Relaxed structures: Ba3NiO4

In Ba3NiO4, one O atom in 16 (next to 6 Ba) was replaced by N, F or S. All runs used one cell of 32 atoms, in which the atoms and the lattice relaxed.

N substituting for O (next to 6 Ba) in Ba3NiO4 (R-3c), 1 in 16, spin-polarized, relaxed in r2SCAN:
{"group": "R-3", "cell": {"a": 7.846, "c": 33.435}, "sites": [["Ba", "18f", 0.0003, 0.5858, 0.1255], ["Ba", "18f", 0.0043, 0.4153, 0.3757], ["N", "3a", 0, 0, 0], ["Ni", "6c", 0, 0, 0.1224], ["Ni", "6c", 0, 0, 0.3727], ["O", "3b", 0, 0, 0.5], ["O", "6c", 0, 0, 0.2494], ["O", "18f", 0.001, 0.2329, 0.6243], ["O", "18f", 0.0015, 0.7682, 0.8743]]}

N substituting for O (next to 6 Ba) in Ba3NiO4 (R-3c), 1 in 16, spin-polarized, relaxed in PBEsol:
{"group": "R-3", "cell": {"a": 7.75, "c": 33.081}, "sites": [["Ba", "18f", 0.0002, 0.5856, 0.1251], ["Ba", "18f", 0.0026, 0.4145, 0.3754], ["N", "3a", 0, 0, 0], ["Ni", "6c", 0, 0, 0.1252], ["Ni", "6c", 0, 0, 0.3751], ["O", "3b", 0, 0, 0.5], ["O", "6c", 0, 0, 0.2492], ["O", "18f", 0, 0.2337, 0.6246], ["O", "18f", 0.0001, 0.7665, 0.8747]]}

F substituting for O (next to 6 Ba) in Ba3NiO4 (R-3c), 1 in 16, spin-polarized, relaxed in r2SCAN:
{"group": "R-3", "cell": {"a": 7.824, "c": 33.334}, "sites": [["Ba", "18f", 0.0017, 0.5896, 0.1254], ["Ba", "18f", 0.0119, 0.414, 0.3756], ["F", "3a", 0, 0, 0], ["Ni", "6c", 0, 0, 0.1218], ["Ni", "6c", 0, 0, 0.372], ["O", "3b", 0, 0, 0.5], ["O", "6c", 0, 0, 0.2507], ["O", "18f", 0.0018, 0.7666, 0.8746], ["O", "18f", 0.0052, 0.2409, 0.6256]]}

F substituting for O (next to 6 Ba) in Ba3NiO4 (R-3c), 1 in 16, spin-polarized, relaxed in PBEsol:
{"group": "R-3", "cell": {"a": 7.733, "c": 32.986}, "sites": [["Ba", "18f", 0.0019, 0.5906, 0.1254], ["Ba", "18f", 0.011, 0.4148, 0.3758], ["F", "3a", 0, 0, 0], ["Ni", "6c", 0, 0, 0.1245], ["Ni", "6c", 0, 0, 0.3738], ["O", "3b", 0, 0, 0.5], ["O", "6c", 0, 0, 0.2515], ["O", "18f", 0.0007, 0.7638, 0.8752], ["O", "18f", 0.004, 0.2404, 0.6259]]}

S substituting for O (next to 6 Ba) in Ba3NiO4 (R-3c), 1 in 16, spin-polarized, relaxed in r2SCAN:
{"group": "R-3", "cell": {"a": 7.977, "c": 33.481}, "sites": [["Ba", "18f", 0.0009, 0.592, 0.1265], ["Ba", "18f", 0.0209, 0.413, 0.3778], ["Ni", "6c", 0, 0, 0.1218], ["Ni", "6c", 0, 0, 0.3735], ["O", "3b", 0, 0, 0.5], ["O", "6c", 0, 0, 0.2469], ["O", "18f", 0.0019, 0.7706, 0.874], ["O", "18f", 0.0026, 0.7726, 0.3769], ["S", "3a", 0, 0, 0]]}

S substituting for O (next to 6 Ba) in Ba3NiO4 (R-3c), 1 in 16, spin-polarized, relaxed in PBEsol:
{"group": "R-3", "cell": {"a": 7.87, "c": 33.129}, "sites": [["Ba", "18f", 0.0012, 0.5918, 0.1261], ["Ba", "18f", 0.021, 0.4136, 0.3773], ["Ni", "6c", 0, 0, 0.1253], ["Ni", "6c", 0, 0, 0.3755], ["O", "3b", 0, 0, 0.5], ["O", "6c", 0, 0, 0.2471], ["O", "18f", 0.0006, 0.7688, 0.8743], ["O", "18f", 0.0021, 0.7705, 0.3759], ["S", "3a", 0, 0, 0]]}
